Relaxed structures: Mg2CdZn2O5

In Mg2CdZn2O5, every Cd atom was replaced by Ge, Sn or Hg. Each began in the structure of Mg2CdZn2O5, and the atoms and the lattice relaxed within its symmetry.

Mg2CdZn2O5 (R3m), relaxed in r2SCAN (our DFT code):
{"group": "R3m", "cell": {"a": 3.273, "c": 40.797}, "sites": [["Cd", "3a", 0, 0, 0.4017], ["Mg", "3a", 0, 0, 0.2014], ["Mg", "3a", 0, 0, 0.8039], ["O", "3a", 0, 0, 0.0435], ["O", "3a", 0, 0, 0.2496], ["O", "3a", 0, 0, 0.4557], ["O", "3a", 0, 0, 0.6471], ["O", "3a", 0, 0, 0.8522], ["Zn", "3a", 0, 0, 0.599], ["Zn", "3a", 0, 0, 0.9959]]}

Mg2CdZn2O5 (R3m), relaxed in PBEsol (our DFT code):
{"group": "R3m", "cell": {"a": 3.274, "c": 40.721}, "sites": [["Cd", "3a", 0, 0, 0.5983], ["Mg", "3a", 0, 0, 0.1964], ["Mg", "3a", 0, 0, 0.7986], ["O", "3a", 0, 0, 0.1479], ["O", "3a", 0, 0, 0.3527], ["O", "3a", 0, 0, 0.5446], ["O", "3a", 0, 0, 0.7501], ["O", "3a", 0, 0, 0.9564], ["Zn", "3a", 0, 0, 0.0041], ["Zn", "3a", 0, 0, 0.4009]]}

Mg2CdZn2O5 (R3m), relaxed in LDA (VASP):
{"group": "R3m", "cell": {"a": 3.239, "c": 40.363}, "sites": [["Cd", "3a", 0, 0, 0.5981], ["Mg", "3a", 0, 0, 0.1962], ["Mg", "3a", 0, 0, 0.7985], ["O", "3a", 0, 0, 0.1478], ["O", "3a", 0, 0, 0.3529], ["O", "3a", 0, 0, 0.5443], ["O", "3a", 0, 0, 0.7502], ["O", "3a", 0, 0, 0.9567], ["Zn", "3a", 0, 0, 0.0043], ["Zn", "3a", 0, 0, 0.4011]]}

Mg2CdZn2O5 (R3m), relaxed in BEEF-vdW (VASP):
{"group": "R3m", "cell": {"a": 3.335, "c": 41.523}, "sites": [["Cd", "3a", 0, 0, 0.5981], ["Mg", "3a", 0, 0, 0.1959], ["Mg", "3a", 0, 0, 0.7989], ["O", "3a", 0, 0, 0.1478], ["O", "3a", 0, 0, 0.353], ["O", "3a", 0, 0, 0.5438], ["O", "3a", 0, 0, 0.751], ["O", "3a", 0, 0, 0.9562], ["Zn", "3a", 0, 0, 0.004], ["Zn", "3a", 0, 0, 0.4013]]}

Mg2CdZn2O5 (R3m), relaxed in HSE06 (our DFT code):
{"group": "R3m", "cell": {"a": 3.283, "c": 40.795}, "sites": [["Cd", "3a", 0, 0, 0.5984], ["Mg", "3a", 0, 0, 0.1962], ["Mg", "3a", 0, 0, 0.7987], ["O", "3a", 0, 0, 0.1479], ["O", "3a", 0, 0, 0.3528], ["O", "3a", 0, 0, 0.5445], ["O", "3a", 0, 0, 0.7506], ["O", "3a", 0, 0, 0.9559], ["Zn", "3a", 0, 0, 0.0039], ["Zn", "3a", 0, 0, 0.4011]]}

Mg2CdZn2O5 (R3m), relaxed in HSEsol+SOC (our DFT code):
{"group": "R3m", "cell": {"a": 3.253, "c": 40.441}, "sites": [["Cd", "3a", 0, 0, 0.5985], ["Mg", "3a", 0, 0, 0.1963], ["Mg", "3a", 0, 0, 0.7986], ["O", "3a", 0, 0, 0.1479], ["O", "3a", 0, 0, 0.3527], ["O", "3a", 0, 0, 0.5447], ["O", "3a", 0, 0, 0.7503], ["O", "3a", 0, 0, 0.9561], ["Zn", "3a", 0, 0, 0.0039], ["Zn", "3a", 0, 0, 0.4009]]}

Mg2GeZn2O5 (R3m), unstable to distortion according to a learned potential, relaxed in r2SCAN (our DFT code):
{"group": "R3m", "cell": {"a": 3.238, "c": 41.614}, "sites": [["Ge", "3a", 0, 0, 0.5995], ["Mg", "3a", 0, 0, 0.1943], ["Mg", "3a", 0, 0, 0.7983], ["O", "3a", 0, 0, 0.146], ["O", "3a", 0, 0, 0.3539], ["O", "3a", 0, 0, 0.5416], ["O", "3a", 0, 0, 0.7501], ["O", "3a", 0, 0, 0.958], ["Zn", "3a", 0, 0, 0.0063], ["Zn", "3a", 0, 0, 0.402]]}

Mg2GeZn2O5 (R3m), unstable to distortion according to a learned potential, relaxed in PBEsol (our DFT code):
{"group": "R3m", "cell": {"a": 3.24, "c": 41.473}, "sites": [["Ge", "3a", 0, 0, 0.401], ["Mg", "3a", 0, 0, 0.2017], ["Mg", "3a", 0, 0, 0.8052], ["O", "3a", 0, 0, 0.0424], ["O", "3a", 0, 0, 0.2499], ["O", "3a", 0, 0, 0.4573], ["O", "3a", 0, 0, 0.6464], ["O", "3a", 0, 0, 0.8535], ["Zn", "3a", 0, 0, 0.5983], ["Zn", "3a", 0, 0, 0.9943]]}

Mg2GeZn2O5 (R3m), unstable to distortion according to a learned potential, relaxed in BEEF-vdW (VASP):
{"group": "R3m", "cell": {"a": 3.303, "c": 42.187}, "sites": [["Ge", "3a", 0, 0, 0.4008], ["Mg", "3a", 0, 0, 0.2012], ["Mg", "3a", 0, 0, 0.8055], ["O", "3a", 0, 0, 0.0429], ["O", "3a", 0, 0, 0.2492], ["O", "3a", 0, 0, 0.4583], ["O", "3a", 0, 0, 0.6463], ["O", "3a", 0, 0, 0.8536], ["Zn", "3a", 0, 0, 0.5977], ["Zn", "3a", 0, 0, 0.9943]]}

Mg2GeZn2O5 (R3m), unstable to distortion according to a learned potential, relaxed in HSE06 (our DFT code):
{"group": "R3m", "cell": {"a": 3.244, "c": 41.672}, "sites": [["Ge", "3a", 0, 0, 0.5993], ["Mg", "3a", 0, 0, 0.1943], ["Mg", "3a", 0, 0, 0.7985], ["O", "3a", 0, 0, 0.1461], ["O", "3a", 0, 0, 0.3538], ["O", "3a", 0, 0, 0.5418], ["O", "3a", 0, 0, 0.7504], ["O", "3a", 0, 0, 0.9575], ["Zn", "3a", 0, 0, 0.0061], ["Zn", "3a", 0, 0, 0.4022]]}

Mg2GeZn2O5 (R3m), unstable to distortion according to a learned potential, relaxed in HSEsol+SOC (our DFT code):
{"group": "R3m", "cell": {"a": 3.215, "c": 41.317}, "sites": [["Ge", "3a", 0, 0, 0.5993], ["Mg", "3a", 0, 0, 0.1944], ["Mg", "3a", 0, 0, 0.7983], ["O", "3a", 0, 0, 0.1461], ["O", "3a", 0, 0, 0.3538], ["O", "3a", 0, 0, 0.5422], ["O", "3a", 0, 0, 0.7501], ["O", "3a", 0, 0, 0.9578], ["Zn", "3a", 0, 0, 0.0061], ["Zn", "3a", 0, 0, 0.402]]}

Mg2GeZn2O5 (R3m), unstable to distortion according to a learned potential, relaxed in LDA (SIESTA):
{"group": "R3m", "cell": {"a": 3.22, "c": 41.223}, "sites": [["Ge", "3a", 0, 0, 0.4012], ["Mg", "3a", 0, 0, 0.2019], ["Mg", "3a", 0, 0, 0.8054], ["O", "3a", 0, 0, 0.042], ["O", "3a", 0, 0, 0.25], ["O", "3a", 0, 0, 0.4573], ["O", "3a", 0, 0, 0.6462], ["O", "3a", 0, 0, 0.8536], ["Zn", "3a", 0, 0, 0.5983], ["Zn", "3a", 0, 0, 0.9941]]}

Mg2SnZn2O5 (R3m), unstable to distortion according to a learned potential, relaxed in r2SCAN (our DFT code):
{"group": "R3m", "cell": {"a": 3.237, "c": 42.368}, "sites": [["Mg", "3a", 0, 0, 0.2024], ["Mg", "3a", 0, 0, 0.8073], ["O", "3a", 0, 0, 0.0393], ["O", "3a", 0, 0, 0.2493], ["O", "3a", 0, 0, 0.4598], ["O", "3a", 0, 0, 0.6446], ["O", "3a", 0, 0, 0.8543], ["Sn", "3a", 0, 0, 0.4027], ["Zn", "3a", 0, 0, 0.5977], ["Zn", "3a", 0, 0, 0.9925]]}

Mg2SnZn2O5 (R3m), unstable to distortion according to a learned potential, relaxed in PBEsol (our DFT code):
{"group": "R3m", "cell": {"a": 3.244, "c": 42.298}, "sites": [["Mg", "3a", 0, 0, 0.1929], ["Mg", "3a", 0, 0, 0.7976], ["O", "3a", 0, 0, 0.1457], ["O", "3a", 0, 0, 0.3552], ["O", "3a", 0, 0, 0.5404], ["O", "3a", 0, 0, 0.7504], ["O", "3a", 0, 0, 0.9607], ["Sn", "3a", 0, 0, 0.5973], ["Zn", "3a", 0, 0, 0.0075], ["Zn", "3a", 0, 0, 0.4022]]}

Mg2SnZn2O5 (R3m), unstable to distortion according to a learned potential, relaxed in BEEF-vdW (VASP):
{"group": "R3m", "cell": {"a": 3.315, "c": 43.071}, "sites": [["Mg", "3a", 0, 0, 0.1923], ["Mg", "3a", 0, 0, 0.7979], ["O", "3a", 0, 0, 0.1452], ["O", "3a", 0, 0, 0.3553], ["O", "3a", 0, 0, 0.5392], ["O", "3a", 0, 0, 0.7509], ["O", "3a", 0, 0, 0.9605], ["Sn", "3a", 0, 0, 0.598], ["Zn", "3a", 0, 0, 0.0078], ["Zn", "3a", 0, 0, 0.4028]]}

Mg2SnZn2O5 (R3m), unstable to distortion according to a learned potential, relaxed in HSE06 (our DFT code):
{"group": "R3m", "cell": {"a": 3.252, "c": 42.42}, "sites": [["Mg", "3a", 0, 0, 0.1926], ["Mg", "3a", 0, 0, 0.7978], ["O", "3a", 0, 0, 0.1454], ["O", "3a", 0, 0, 0.3553], ["O", "3a", 0, 0, 0.5399], ["O", "3a", 0, 0, 0.7507], ["O", "3a", 0, 0, 0.9604], ["Sn", "3a", 0, 0, 0.5977], ["Zn", "3a", 0, 0, 0.0077], ["Zn", "3a", 0, 0, 0.4026]]}

Mg2SnZn2O5 (R3m), unstable to distortion according to a learned potential, relaxed in HSEsol+SOC (our DFT code):
{"group": "R3m", "cell": {"a": 3.22, "c": 42.051}, "sites": [["Mg", "3a", 0, 0, 0.1928], ["Mg", "3a", 0, 0, 0.7976], ["O", "3a", 0, 0, 0.1455], ["O", "3a", 0, 0, 0.3553], ["O", "3a", 0, 0, 0.5403], ["O", "3a", 0, 0, 0.7505], ["O", "3a", 0, 0, 0.9605], ["Sn", "3a", 0, 0, 0.5976], ["Zn", "3a", 0, 0, 0.0076], ["Zn", "3a", 0, 0, 0.4024]]}

Mg2SnZn2O5 (R3m), unstable to distortion according to a learned potential, relaxed in LDA (SIESTA):
{"group": "R3m", "cell": {"a": 3.225, "c": 42.076}, "sites": [["Mg", "3a", 0, 0, 0.1926], ["Mg", "3a", 0, 0, 0.7973], ["O", "3a", 0, 0, 0.1455], ["O", "3a", 0, 0, 0.3554], ["O", "3a", 0, 0, 0.5404], ["O", "3a", 0, 0, 0.7503], ["O", "3a", 0, 0, 0.9612], ["Sn", "3a", 0, 0, 0.5974], ["Zn", "3a", 0, 0, 0.0078], ["Zn", "3a", 0, 0, 0.4022]]}

Mg2HgZn2O5 (R3m), relaxed in r2SCAN (our DFT code):
{"group": "R3m", "cell": {"a": 3.266, "c": 41.421}, "sites": [["Hg", "3a", 0, 0, 0.5962], ["Mg", "3a", 0, 0, 0.195], ["Mg", "3a", 0, 0, 0.7983], ["O", "3a", 0, 0, 0.1475], ["O", "3a", 0, 0, 0.3543], ["O", "3a", 0, 0, 0.5422], ["O", "3a", 0, 0, 0.7509], ["O", "3a", 0, 0, 0.9588], ["Zn", "3a", 0, 0, 0.0054], ["Zn", "3a", 0, 0, 0.4015]]}

Mg2HgZn2O5 (R3m), relaxed in PBEsol (our DFT code):
{"group": "R3m", "cell": {"a": 3.267, "c": 41.33}, "sites": [["Hg", "3a", 0, 0, 0.4038], ["Mg", "3a", 0, 0, 0.2017], ["Mg", "3a", 0, 0, 0.8046], ["O", "3a", 0, 0, 0.0413], ["O", "3a", 0, 0, 0.2493], ["O", "3a", 0, 0, 0.4575], ["O", "3a", 0, 0, 0.6459], ["O", "3a", 0, 0, 0.8524], ["Zn", "3a", 0, 0, 0.5986], ["Zn", "3a", 0, 0, 0.9947]]}

Mg2HgZn2O5 (R3m), relaxed in LDA (VASP):
{"group": "R3m", "cell": {"a": 3.231, "c": 41.0}, "sites": [["Hg", "3a", 0, 0, 0.5959], ["Mg", "3a", 0, 0, 0.1951], ["Mg", "3a", 0, 0, 0.7983], ["O", "3a", 0, 0, 0.1474], ["O", "3a", 0, 0, 0.3543], ["O", "3a", 0, 0, 0.5422], ["O", "3a", 0, 0, 0.7508], ["O", "3a", 0, 0, 0.959], ["Zn", "3a", 0, 0, 0.0055], ["Zn", "3a", 0, 0, 0.4016]]}

Mg2HgZn2O5 (R3m), relaxed in BEEF-vdW (VASP):
{"group": "R3m", "cell": {"a": 3.329, "c": 42.193}, "sites": [["Hg", "3a", 0, 0, 0.596], ["Mg", "3a", 0, 0, 0.1947], ["Mg", "3a", 0, 0, 0.7986], ["O", "3a", 0, 0, 0.1474], ["O", "3a", 0, 0, 0.3545], ["O", "3a", 0, 0, 0.5414], ["O", "3a", 0, 0, 0.7515], ["O", "3a", 0, 0, 0.9587], ["Zn", "3a", 0, 0, 0.0053], ["Zn", "3a", 0, 0, 0.4019]]}

Mg2HgZn2O5 (R3m), relaxed in HSE06 (our DFT code):
{"group": "R3m", "cell": {"a": 3.278, "c": 41.337}, "sites": [["Hg", "3a", 0, 0, 0.5964], ["Mg", "3a", 0, 0, 0.1953], ["Mg", "3a", 0, 0, 0.7985], ["O", "3a", 0, 0, 0.1477], ["O", "3a", 0, 0, 0.354], ["O", "3a", 0, 0, 0.5427], ["O", "3a", 0, 0, 0.7511], ["O", "3a", 0, 0, 0.9579], ["Zn", "3a", 0, 0, 0.005], ["Zn", "3a", 0, 0, 0.4015]]}

Mg2HgZn2O5 (R3m), relaxed in HSEsol+SOC (our DFT code):
{"group": "R3m", "cell": {"a": 3.245, "c": 40.97}, "sites": [["Hg", "3a", 0, 0, 0.4037], ["Mg", "3a", 0, 0, 0.2016], ["Mg", "3a", 0, 0, 0.8045], ["O", "3a", 0, 0, 0.042], ["O", "3a", 0, 0, 0.2492], ["O", "3a", 0, 0, 0.457], ["O", "3a", 0, 0, 0.6461], ["O", "3a", 0, 0, 0.8522], ["Zn", "3a", 0, 0, 0.5987], ["Zn", "3a", 0, 0, 0.995]]}

Mg2GeZn2O5 (R3m), held on the lattice of Mg2CdZn2O5, relaxed in r2SCAN (our DFT code):
{"group": "R3m", "cell": {"a": 3.273, "c": 40.798}, "sites": [["Ge", "3a", 0, 0, 0.4002], ["Mg", "3a", 0, 0, 0.2015], ["Mg", "3a", 0, 0, 0.8054], ["O", "3a", 0, 0, 0.0422], ["O", "3a", 0, 0, 0.2503], ["O", "3a", 0, 0, 0.4586], ["O", "3a", 0, 0, 0.6465], ["O", "3a", 0, 0, 0.8543], ["Zn", "3a", 0, 0, 0.5976], ["Zn", "3a", 0, 0, 0.9932]]}

Mg2GeZn2O5 (R3m), held on the lattice of Mg2CdZn2O5, relaxed in PBEsol (our DFT code):
{"group": "R3m", "cell": {"a": 3.274, "c": 40.721}, "sites": [["Ge", "3a", 0, 0, 0.5993], ["Mg", "3a", 0, 0, 0.1951], ["Mg", "3a", 0, 0, 0.7985], ["O", "3a", 0, 0, 0.1462], ["O", "3a", 0, 0, 0.3533], ["O", "3a", 0, 0, 0.5424], ["O", "3a", 0, 0, 0.7496], ["O", "3a", 0, 0, 0.9574], ["Zn", "3a", 0, 0, 0.0062], ["Zn", "3a", 0, 0, 0.402]]}

Mg2GeZn2O5 (R3m), held on the lattice of Mg2CdZn2O5, relaxed in BEEF-vdW (VASP):
{"group": "R3m", "cell": {"a": 3.335, "c": 41.527}, "sites": [["Ge", "3a", 0, 0, 0.5995], ["Mg", "3a", 0, 0, 0.1948], ["Mg", "3a", 0, 0, 0.7989], ["O", "3a", 0, 0, 0.1462], ["O", "3a", 0, 0, 0.3534], ["O", "3a", 0, 0, 0.5416], ["O", "3a", 0, 0, 0.7504], ["O", "3a", 0, 0, 0.9569], ["Zn", "3a", 0, 0, 0.006], ["Zn", "3a", 0, 0, 0.4025]]}

Mg2GeZn2O5 (R3m), held on the lattice of Mg2CdZn2O5, relaxed in HSE06 (our DFT code):
{"group": "R3m", "cell": {"a": 3.283, "c": 40.796}, "sites": [["Ge", "3a", 0, 0, 0.5996], ["Mg", "3a", 0, 0, 0.1947], ["Mg", "3a", 0, 0, 0.7987], ["O", "3a", 0, 0, 0.1458], ["O", "3a", 0, 0, 0.3534], ["O", "3a", 0, 0, 0.5416], ["O", "3a", 0, 0, 0.7499], ["O", "3a", 0, 0, 0.9573], ["Zn", "3a", 0, 0, 0.0065], ["Zn", "3a", 0, 0, 0.4025]]}

Mg2GeZn2O5 (R3m), held on the lattice of Mg2CdZn2O5, relaxed in HSEsol+SOC (our DFT code):
{"group": "R3m", "cell": {"a": 3.254, "c": 40.442}, "sites": [["Ge", "3a", 0, 0, 0.5997], ["Mg", "3a", 0, 0, 0.1947], ["Mg", "3a", 0, 0, 0.7985], ["O", "3a", 0, 0, 0.1457], ["O", "3a", 0, 0, 0.3534], ["O", "3a", 0, 0, 0.5418], ["O", "3a", 0, 0, 0.7497], ["O", "3a", 0, 0, 0.9575], ["Zn", "3a", 0, 0, 0.0066], ["Zn", "3a", 0, 0, 0.4024]]}

Mg2GeZn2O5 (R3m), held on the lattice of Mg2CdZn2O5, relaxed in LDA (SIESTA):
{"group": "R3m", "cell": {"a": 3.254, "c": 40.423}, "sites": [["Ge", "3a", 0, 0, 0.4008], ["Mg", "3a", 0, 0, 0.2017], ["Mg", "3a", 0, 0, 0.8051], ["O", "3a", 0, 0, 0.0422], ["O", "3a", 0, 0, 0.2505], ["O", "3a", 0, 0, 0.4578], ["O", "3a", 0, 0, 0.6466], ["O", "3a", 0, 0, 0.8541], ["Zn", "3a", 0, 0, 0.5979], ["Zn", "3a", 0, 0, 0.9934]]}
